Relaxed structures: Nb2AsP

In Nb2AsP, one Nb atom in 16 (site 1 of 2) was replaced by Ti or Zr. All runs used one cell of 32 atoms, in which the atoms and the lattice relaxed.

Ti substituting for Nb (site 1 of 2) in Nb2AsP (Pc), 1 in 16, relaxed in PBEsol (Quantum ESPRESSO):
32
Lattice="-2.3844 4.7763 -5.7346 2.3971 4.7809 5.7332 7.1527 0.0103 -5.7259" pbc="T T T"
As 3.561 5.373 -9.551
Nb 5.939 5.414 -8.593
P 4.781 1.792 -6.665
As 2.375 4.203 -6.69
P 4.786 6.57 -6.66
Nb -0.023 4.155 -5.742
Nb 4.754 4.162 -5.739
Nb 2.414 6.6 -5.725
P -1.179 2.99 -3.799
P 3.591 3.003 -3.795
As 1.186 5.362 -3.818
As 5.957 5.375 -3.817
P 3.593 7.779 -3.796
Nb 3.539 0.633 -2.869
Nb 1.221 2.95 -2.866
Nb 5.999 2.974 -2.855
Nb 3.56 5.411 -2.864
Nb 8.326 5.42 -2.861
Nb 1.236 7.736 -2.858
Nb 6.003 7.75 -2.86
P 2.4 1.793 -0.923
As 0.019 4.2 -0.948
As 4.74 4.193 -0.94
P 2.401 6.56 -0.924
Nb 0.029 1.814 0.003
Ti 2.364 4.153 -0.012
Nb 7.13 4.165 -0.002
Nb 0.04 6.597 0.004
Nb 4.814 6.608 0.003
P 1.214 2.996 1.911
As 3.561 5.356 1.872
As 2.38 4.196 4.773

Zr substituting for Nb (site 1 of 2) in Nb2AsP (Pc), 1 in 16, relaxed in PBEsol (Quantum ESPRESSO):
32
Lattice="-2.3914 4.7872 -5.7639 2.4095 4.7967 5.7643 7.1779 0.0133 -5.7544" pbc="T T T"
As 3.579 5.378 -9.599
Nb 5.951 5.423 -8.639
P 4.796 1.796 -6.691
As 2.382 4.211 -6.723
P 4.804 6.585 -6.692
Nb -0.022 4.168 -5.766
Nb 4.75 4.172 -5.759
Nb 2.427 6.623 -5.762
P -1.187 2.988 -3.825
P 3.598 3.014 -3.807
As 1.191 5.389 -3.839
As 5.987 5.388 -3.844
P 3.612 7.805 -3.825
Nb 3.568 0.634 -2.882
Nb 1.223 2.974 -2.88
Nb 6.021 2.973 -2.871
Nb 3.579 5.437 -2.89
Nb 8.358 5.441 -2.861
Nb 1.247 7.767 -2.873
Nb 6.028 7.766 -2.871
As -0.048 4.197 -0.972
As 4.825 4.225 -0.972
P 2.423 6.632 -0.952
P 2.402 1.751 -0.947
Nb 0.027 1.814 0.009
Zr 2.379 4.175 -0.009
Nb 7.178 4.174 0.002
Nb 0.044 6.612 -0.002
Nb 4.836 6.631 0.012
As 3.604 5.406 1.938
P 1.195 2.982 1.967
As 2.398 4.209 4.799
